Relaxed structures: CH3F2NOS

Biaxial strain was applied to CH3F2NOS in the (100) plane. Positive strain is tensile. Indices refer to the conventional cell of the ordered crystal (P-1). The atoms and the rest of the lattice relaxed, so that the only stress is the imposed one.

CH3F2NOS (P-1), relaxed in HSE06+D3 (VASP):
{"group": "P-1", "cell": {"a": 5.142, "b": 6.263, "c": 6.991, "alpha": 69.17, "beta": 80.16, "gamma": 81.22}, "sites": [["C", "2i", 0.3149, 0.3556, 0.3981], ["F", "2i", 0.2251, 0.3031, 0.9823], ["F", "2i", 0.2968, 0.9521, 0.2222], ["H", "2i", 0.2457, 0.409, 0.5316], ["H", "2i", 0.3831, 0.5029, 0.2688], ["H", "2i", 0.4798, 0.2225, 0.434], ["N", "2i", 0.092, 0.2727, 0.3516], ["O", "2i", 0.1495, 0.895, 0.8288], ["S", "2i", 0.0886, 0.1649, 0.2004]]}

CH3F2NOS (P-1), relaxed in rVV10 (our DFT code):
{"group": "P-1", "cell": {"a": 5.148, "b": 6.181, "c": 6.893, "alpha": 69.08, "beta": 79.75, "gamma": 80.9}, "sites": [["C", "2i", 0.3174, 0.3595, 0.3989], ["F", "2i", 0.2267, 0.3166, 0.9715], ["F", "2i", 0.3099, 0.9459, 0.2177], ["H", "2i", 0.252, 0.4178, 0.5338], ["H", "2i", 0.3828, 0.5074, 0.2625], ["H", "2i", 0.4823, 0.2221, 0.434], ["N", "2i", 0.0844, 0.2738, 0.3621], ["O", "2i", 0.1546, 0.9002, 0.8286], ["S", "2i", 0.0865, 0.1651, 0.2015]]}

CH3F2NOS (P-1), relaxed in r2SCAN+D4 (our DFT code):
{"group": "P-1", "cell": {"a": 5.085, "b": 6.196, "c": 6.937, "alpha": 69.46, "beta": 80.56, "gamma": 81.12}, "sites": [["C", "2i", 0.3142, 0.3543, 0.399], ["F", "2i", 0.2212, 0.3096, 0.983], ["F", "2i", 0.3016, 0.9503, 0.2199], ["H", "2i", 0.2495, 0.4158, 0.5297], ["H", "2i", 0.3831, 0.4978, 0.2649], ["H", "2i", 0.4786, 0.2175, 0.4372], ["N", "2i", 0.0809, 0.2701, 0.3597], ["O", "2i", 0.1567, 0.9002, 0.8314], ["S", "2i", 0.0835, 0.1631, 0.2016]]}

CH3F2NOS (P-1), -2% biaxial strain in the (100) plane, relaxed in HSE06+D3 (VASP):
{"group": "P-1", "cell": {"a": 5.222, "b": 6.116, "c": 6.869, "alpha": 69.43, "beta": 79.79, "gamma": 81.27}, "sites": [["C", "2i", 0.3171, 0.3586, 0.3979], ["F", "2i", 0.2223, 0.306, 0.9783], ["F", "2i", 0.2947, 0.9478, 0.22], ["H", "2i", 0.2514, 0.4177, 0.532], ["H", "2i", 0.3862, 0.5061, 0.2641], ["H", "2i", 0.4773, 0.2209, 0.4347], ["N", "2i", 0.0941, 0.2745, 0.3549], ["O", "2i", 0.1464, 0.8974, 0.8265], ["S", "2i", 0.0889, 0.1643, 0.2009]]}

CH3F2NOS (P-1), -2% biaxial strain in the (100) plane, relaxed in rVV10 (our DFT code):
{"group": "P-1", "cell": {"a": 5.266, "b": 6.06, "c": 6.754, "alpha": 69.06, "beta": 79.33, "gamma": 81.08}, "sites": [["C", "2i", 0.3207, 0.3595, 0.4007], ["F", "2i", 0.2258, 0.3207, 0.9652], ["F", "2i", 0.3062, 0.9431, 0.2152], ["H", "2i", 0.2591, 0.4188, 0.5389], ["H", "2i", 0.3868, 0.5096, 0.261], ["H", "2i", 0.4795, 0.2175, 0.435], ["N", "2i", 0.0893, 0.2759, 0.3651], ["O", "2i", 0.149, 0.8995, 0.8276], ["S", "2i", 0.0883, 0.166, 0.2011]]}

CH3F2NOS (P-1), -2% biaxial strain in the (100) plane, relaxed in r2SCAN+D3(BJ) (our DFT code):
{"group": "P-1", "cell": {"a": 5.187, "b": 6.062, "c": 6.78, "alpha": 69.38, "beta": 80.22, "gamma": 81.47}, "sites": [["C", "2i", 0.3181, 0.3566, 0.4004], ["F", "2i", 0.2193, 0.3149, 0.9759], ["F", "2i", 0.3003, 0.9484, 0.2171], ["H", "2i", 0.258, 0.4164, 0.5362], ["H", "2i", 0.3845, 0.5048, 0.2631], ["H", "2i", 0.4784, 0.2166, 0.4353], ["N", "2i", 0.0861, 0.2724, 0.363], ["O", "2i", 0.151, 0.9022, 0.8292], ["S", "2i", 0.0859, 0.1635, 0.2014]]}

CH3F2NOS (P-1), -2% biaxial strain in the (100) plane, relaxed in r2SCAN+D4 (our DFT code):
{"group": "P-1", "cell": {"a": 5.194, "b": 6.067, "c": 6.802, "alpha": 69.53, "beta": 80.25, "gamma": 81.62}, "sites": [["C", "2i", 0.3179, 0.3552, 0.4018], ["F", "2i", 0.2211, 0.3143, 0.9776], ["F", "2i", 0.298, 0.9485, 0.2181], ["H", "2i", 0.2576, 0.4162, 0.5364], ["H", "2i", 0.3877, 0.5017, 0.2653], ["H", "2i", 0.4759, 0.2141, 0.4383], ["N", "2i", 0.0855, 0.273, 0.3628], ["O", "2i", 0.1511, 0.9002, 0.8305], ["S", "2i", 0.0855, 0.1643, 0.2015]]}

CH3F2NOS (P-1), -1% biaxial strain in the (100) plane, relaxed in HSE06+D3 (VASP):
{"group": "P-1", "cell": {"a": 5.197, "b": 6.177, "c": 6.936, "alpha": 69.46, "beta": 79.9, "gamma": 81.33}, "sites": [["C", "2i", 0.3162, 0.3564, 0.3977], ["F", "2i", 0.2239, 0.3022, 0.9806], ["F", "2i", 0.29, 0.948, 0.2224], ["H", "2i", 0.2456, 0.4268, 0.5229], ["H", "2i", 0.3985, 0.4931, 0.2625], ["H", "2i", 0.4689, 0.2154, 0.4474], ["N", "2i", 0.0925, 0.2754, 0.3521], ["O", "2i", 0.1504, 0.8937, 0.8278], ["S", "2i", 0.0868, 0.165, 0.2005]]}

CH3F2NOS (P-1), -1% biaxial strain in the (100) plane, relaxed in rVV10 (our DFT code):
{"group": "P-1", "cell": {"a": 5.208, "b": 6.12, "c": 6.819, "alpha": 69.09, "beta": 79.55, "gamma": 80.92}, "sites": [["C", "2i", 0.3194, 0.3597, 0.3981], ["F", "2i", 0.2248, 0.3165, 0.9679], ["F", "2i", 0.3059, 0.9428, 0.217], ["H", "2i", 0.2539, 0.4281, 0.5289], ["H", "2i", 0.3921, 0.5017, 0.2566], ["H", "2i", 0.4768, 0.2171, 0.4416], ["N", "2i", 0.0867, 0.2752, 0.3627], ["O", "2i", 0.1535, 0.9, 0.8275], ["S", "2i", 0.0862, 0.1648, 0.2012]]}

CH3F2NOS (P-1), -1% biaxial strain in the (100) plane, relaxed in r2SCAN+D3(BJ) (our DFT code):
{"group": "P-1", "cell": {"a": 5.129, "b": 6.121, "c": 6.846, "alpha": 69.41, "beta": 80.33, "gamma": 81.14}, "sites": [["C", "2i", 0.3163, 0.3571, 0.397], ["F", "2i", 0.2184, 0.31, 0.9785], ["F", "2i", 0.2999, 0.947, 0.2187], ["H", "2i", 0.2516, 0.4277, 0.5243], ["H", "2i", 0.3896, 0.4962, 0.2572], ["H", "2i", 0.4756, 0.2166, 0.4419], ["N", "2i", 0.0833, 0.2712, 0.3607], ["O", "2i", 0.1559, 0.9026, 0.8291], ["S", "2i", 0.0835, 0.162, 0.2015]]}

CH3F2NOS (P-1), -1% biaxial strain in the (100) plane, relaxed in r2SCAN+D4 (our DFT code):
{"group": "P-1", "cell": {"a": 5.139, "b": 6.127, "c": 6.868, "alpha": 69.56, "beta": 80.36, "gamma": 81.17}, "sites": [["C", "2i", 0.3164, 0.3567, 0.3964], ["F", "2i", 0.2179, 0.309, 0.9797], ["F", "2i", 0.2989, 0.9469, 0.2188], ["H", "2i", 0.2513, 0.4311, 0.521], ["H", "2i", 0.3927, 0.4926, 0.2564], ["H", "2i", 0.4734, 0.2155, 0.4445], ["N", "2i", 0.0835, 0.2713, 0.3603], ["O", "2i", 0.1558, 0.9026, 0.8287], ["S", "2i", 0.0833, 0.1618, 0.2017]]}

CH3F2NOS (P-1), +1% biaxial strain in the (100) plane, relaxed in HSE06+D3 (VASP):
{"group": "P-1", "cell": {"a": 5.103, "b": 6.303, "c": 7.08, "alpha": 69.42, "beta": 80.41, "gamma": 81.24}, "sites": [["C", "2i", 0.3133, 0.3555, 0.3977], ["F", "2i", 0.2283, 0.2996, 0.9872], ["F", "2i", 0.2948, 0.9521, 0.2258], ["H", "2i", 0.242, 0.4117, 0.5276], ["H", "2i", 0.3853, 0.4994, 0.2701], ["H", "2i", 0.4775, 0.2221, 0.4366], ["N", "2i", 0.0891, 0.2739, 0.3498], ["O", "2i", 0.1522, 0.8929, 0.8305], ["S", "2i", 0.0872, 0.1654, 0.2009]]}

CH3F2NOS (P-1), +1% biaxial strain in the (100) plane, relaxed in rVV10 (our DFT code):
{"group": "P-1", "cell": {"a": 5.102, "b": 6.245, "c": 6.96, "alpha": 69.06, "beta": 79.92, "gamma": 80.65}, "sites": [["C", "2i", 0.316, 0.3598, 0.3967], ["F", "2i", 0.2268, 0.3139, 0.9743], ["F", "2i", 0.3114, 0.9467, 0.2192], ["H", "2i", 0.2485, 0.42, 0.5286], ["H", "2i", 0.3817, 0.5049, 0.2607], ["H", "2i", 0.4833, 0.224, 0.434], ["N", "2i", 0.0826, 0.273, 0.3603], ["O", "2i", 0.157, 0.8999, 0.8288], ["S", "2i", 0.0857, 0.1647, 0.2016]]}

CH3F2NOS (P-1), +1% biaxial strain in the (100) plane, relaxed in r2SCAN+D3(BJ) (our DFT code):
{"group": "P-1", "cell": {"a": 5.043, "b": 6.247, "c": 6.988, "alpha": 69.38, "beta": 80.66, "gamma": 80.83}, "sites": [["C", "2i", 0.3126, 0.3553, 0.3968], ["F", "2i", 0.2213, 0.308, 0.9846], ["F", "2i", 0.3042, 0.9511, 0.2208], ["H", "2i", 0.2467, 0.4154, 0.527], ["H", "2i", 0.3785, 0.4989, 0.2636], ["H", "2i", 0.4811, 0.2211, 0.4338], ["N", "2i", 0.0791, 0.2694, 0.3583], ["O", "2i", 0.1584, 0.9005, 0.8315], ["S", "2i", 0.0831, 0.1628, 0.2015]]}

CH3F2NOS (P-1), +1% biaxial strain in the (100) plane, relaxed in r2SCAN+D4 (our DFT code):
{"group": "P-1", "cell": {"a": 5.048, "b": 6.253, "c": 7.011, "alpha": 69.53, "beta": 80.75, "gamma": 80.89}, "sites": [["C", "2i", 0.3126, 0.3533, 0.3974], ["F", "2i", 0.2214, 0.3063, 0.986], ["F", "2i", 0.3014, 0.9504, 0.2216], ["H", "2i", 0.2465, 0.4158, 0.5257], ["H", "2i", 0.3824, 0.4945, 0.2646], ["H", "2i", 0.4784, 0.2175, 0.4369], ["N", "2i", 0.0785, 0.2697, 0.3577], ["O", "2i", 0.1596, 0.8993, 0.8321], ["S", "2i", 0.082, 0.1627, 0.2016]]}

CH3F2NOS (P-1), +2% biaxial strain in the (100) plane, relaxed in HSE06+D3 (VASP):
{"group": "P-1", "cell": {"a": 5.059, "b": 6.366, "c": 7.15, "alpha": 69.42, "beta": 80.48, "gamma": 81.13}, "sites": [["C", "2i", 0.3145, 0.3526, 0.3978], ["F", "2i", 0.2322, 0.2977, 0.9899], ["F", "2i", 0.296, 0.9531, 0.2267], ["H", "2i", 0.2414, 0.4088, 0.526], ["H", "2i", 0.3892, 0.4945, 0.2719], ["H", "2i", 0.4794, 0.2197, 0.4378], ["N", "2i", 0.0891, 0.273, 0.3484], ["O", "2i", 0.1534, 0.8905, 0.8319], ["S", "2i", 0.088, 0.1657, 0.2007]]}

CH3F2NOS (P-1), +2% biaxial strain in the (100) plane, relaxed in rVV10 (our DFT code):
{"group": "P-1", "cell": {"a": 5.063, "b": 6.307, "c": 7.029, "alpha": 69.06, "beta": 80.03, "gamma": 80.43}, "sites": [["C", "2i", 0.3148, 0.3591, 0.396], ["F", "2i", 0.2287, 0.3123, 0.9773], ["F", "2i", 0.3131, 0.9482, 0.2204], ["H", "2i", 0.246, 0.4176, 0.5272], ["H", "2i", 0.3793, 0.5038, 0.2621], ["H", "2i", 0.4849, 0.2253, 0.4324], ["N", "2i", 0.0811, 0.2724, 0.359], ["O", "2i", 0.1582, 0.8983, 0.8299], ["S", "2i", 0.0857, 0.1651, 0.2016]]}

CH3F2NOS (P-1), +2% biaxial strain in the (100) plane, relaxed in r2SCAN+D3(BJ) (our DFT code):
{"group": "P-1", "cell": {"a": 5.006, "b": 6.309, "c": 7.058, "alpha": 69.38, "beta": 80.75, "gamma": 80.43}, "sites": [["C", "2i", 0.3114, 0.3515, 0.3977], ["F", "2i", 0.2234, 0.3057, 0.9876], ["F", "2i", 0.3042, 0.9515, 0.2221], ["H", "2i", 0.2438, 0.4104, 0.5269], ["H", "2i", 0.3788, 0.4938, 0.2669], ["H", "2i", 0.4811, 0.2174, 0.4352], ["N", "2i", 0.0769, 0.2687, 0.3569], ["O", "2i", 0.1607, 0.897, 0.8336], ["S", "2i", 0.0823, 0.1633, 0.2013]]}

CH3F2NOS (P-1), +2% biaxial strain in the (100) plane, relaxed in r2SCAN+D4 (our DFT code):
{"group": "P-1", "cell": {"a": 5.019, "b": 6.314, "c": 7.08, "alpha": 69.52, "beta": 80.74, "gamma": 80.54}, "sites": [["C", "2i", 0.3115, 0.351, 0.3972], ["F", "2i", 0.2227, 0.3046, 0.9886], ["F", "2i", 0.3029, 0.9515, 0.2222], ["H", "2i", 0.2435, 0.4131, 0.5241], ["H", "2i", 0.3821, 0.4905, 0.266], ["H", "2i", 0.4786, 0.2159, 0.4372], ["N", "2i", 0.0769, 0.2688, 0.3565], ["O", "2i", 0.1607, 0.8976, 0.8329], ["S", "2i", 0.0819, 0.1629, 0.2016]]}

CH3F2NOS (P-1), +2% biaxial strain in the (100) plane, other dimensions held, relaxed in HSE06+D3 (VASP):
{"group": "P-1", "cell": {"a": 5.147, "b": 6.366, "c": 7.149, "alpha": 69.43, "beta": 79.89, "gamma": 81.13}, "sites": [["C", "2i", 0.3119, 0.354, 0.3957], ["F", "2i", 0.2289, 0.2982, 0.9893], ["F", "2i", 0.2959, 0.9546, 0.2257], ["H", "2i", 0.2406, 0.4097, 0.5248], ["H", "2i", 0.3838, 0.4967, 0.269], ["H", "2i", 0.4749, 0.2221, 0.4335], ["N", "2i", 0.0896, 0.2731, 0.3492], ["O", "2i", 0.1484, 0.8937, 0.8277], ["S", "2i", 0.0887, 0.1651, 0.202]]}

CH3F2NOS (P-1), +2% biaxial strain in the (100) plane, other dimensions held, relaxed in rVV10 (our DFT code):
{"group": "P-1", "cell": {"a": 5.151, "b": 6.308, "c": 7.029, "alpha": 69.06, "beta": 79.58, "gamma": 80.72}, "sites": [["C", "2i", 0.3141, 0.3591, 0.3949], ["F", "2i", 0.2262, 0.3131, 0.9764], ["F", "2i", 0.3115, 0.9505, 0.2193], ["H", "2i", 0.2471, 0.4178, 0.5264], ["H", "2i", 0.3795, 0.5034, 0.2605], ["H", "2i", 0.4798, 0.225, 0.4307], ["N", "2i", 0.0827, 0.2731, 0.3594], ["O", "2i", 0.1532, 0.9007, 0.8262], ["S", "2i", 0.0867, 0.1651, 0.2025]]}

CH3F2NOS (P-1), +2% biaxial strain in the (100) plane, other dimensions held, relaxed in r2SCAN+D3(BJ) (our DFT code):
{"group": "P-1", "cell": {"a": 5.083, "b": 6.309, "c": 7.057, "alpha": 69.38, "beta": 80.31, "gamma": 80.78}, "sites": [["C", "2i", 0.3104, 0.3522, 0.3967], ["F", "2i", 0.2205, 0.3065, 0.9872], ["F", "2i", 0.3038, 0.9538, 0.2211], ["H", "2i", 0.2442, 0.4119, 0.5257], ["H", "2i", 0.3783, 0.494, 0.2649], ["H", "2i", 0.4763, 0.2183, 0.4339], ["N", "2i", 0.0783, 0.2686, 0.3579], ["O", "2i", 0.1558, 0.901, 0.8293], ["S", "2i", 0.0833, 0.1626, 0.2027]]}

CH3F2NOS (P-1), +2% biaxial strain in the (100) plane, other dimensions held, relaxed in r2SCAN+D4 (our DFT code):
{"group": "P-1", "cell": {"a": 5.093, "b": 6.315, "c": 7.08, "alpha": 69.53, "beta": 80.34, "gamma": 80.89}, "sites": [["C", "2i", 0.3108, 0.3512, 0.3972], ["F", "2i", 0.2213, 0.3064, 0.9882], ["F", "2i", 0.3026, 0.9543, 0.221], ["H", "2i", 0.2442, 0.4125, 0.5248], ["H", "2i", 0.3816, 0.4911, 0.2659], ["H", "2i", 0.4746, 0.2164, 0.436], ["N", "2i", 0.0787, 0.269, 0.3575], ["O", "2i", 0.1555, 0.8998, 0.8298], ["S", "2i", 0.0835, 0.1632, 0.2025]]}
